Ba3Ni4Ga4 (I-43m)

The starting structure is that of Eu3Ni4Ga4 (I-43m), with Eu replaced by Ba.

Method
VASP relaxed the atoms and the lattice in PBE, with PBE PAW potentials (Ni_pv, Ga_d, Ba_sv_GW), a 520 eV cutoff, Gaussian smearing of 0.1 eV and 5×5×5 k-points along the computed cell's own vectors. The spins are collinear and spin–orbit coupling is left out, so no moment has an orbital part. An atom's moment is the part within a sphere round it, so the atoms' moments needn't add up to the cell's.

Computing times, on virtual CPUs of a shared Intel Xeon server
Method | k-points | Work | Runs | Total CPU time
PBE (VASP) | 5×5×5 | 1 cell of 11 atoms, relaxed | 5 | 5.3 h
A total includes any relaxation, mostly from another method's geometry, and further runs for band edges, spin states, other properties or references, whose cells and meshes can differ.

The PBE formation energy is against the pure elements, each relaxed by the same method, and has no fitted corrections. In a test on known compounds, such values lay typically 0.05 eV per atom from measured enthalpies, and over 0.18 in one case of ten. It doesn't show whether the crystal is stable against other compounds.

Structure
The crystal is cubic, I-43m (No. 217), with a = 7.773 Å. These and the sites are of the conventional cell, and the computed one has 11 atoms.

Element | Site | Position | Spin moment in PBE (μB)
Ni | 8c | 0.1179, 0.1179, 0.8821 | 0.00
Ga | 8c | 0.1961, 0.1961, 0.1961 | 0.00
Ba | 6b | 0, 0, 1/2 | 0.00

Results
Net spin moment of the 11-atom cell: PBE gives 0.00 μB
Formation energy: PBE gives −0.322 eV/atom
Volume: PBE gives 21.35 Å³ per atom

In PBE the state given has no atom with a moment of 0.1 μB or more, and no gap or one of under 0.1 eV. Its spins started with sizes of 1.5 μB on Ni. The crystal was first relaxed from a start with parallel spins, and two other patterns of signs were then tried at that geometry. Both ended with much the same moments as the first. An order that wasn't tried may lie lower. The relaxation kept the symmetry of the atoms and their starting spins. Any distortions of under 0.02 Å were then averaged out.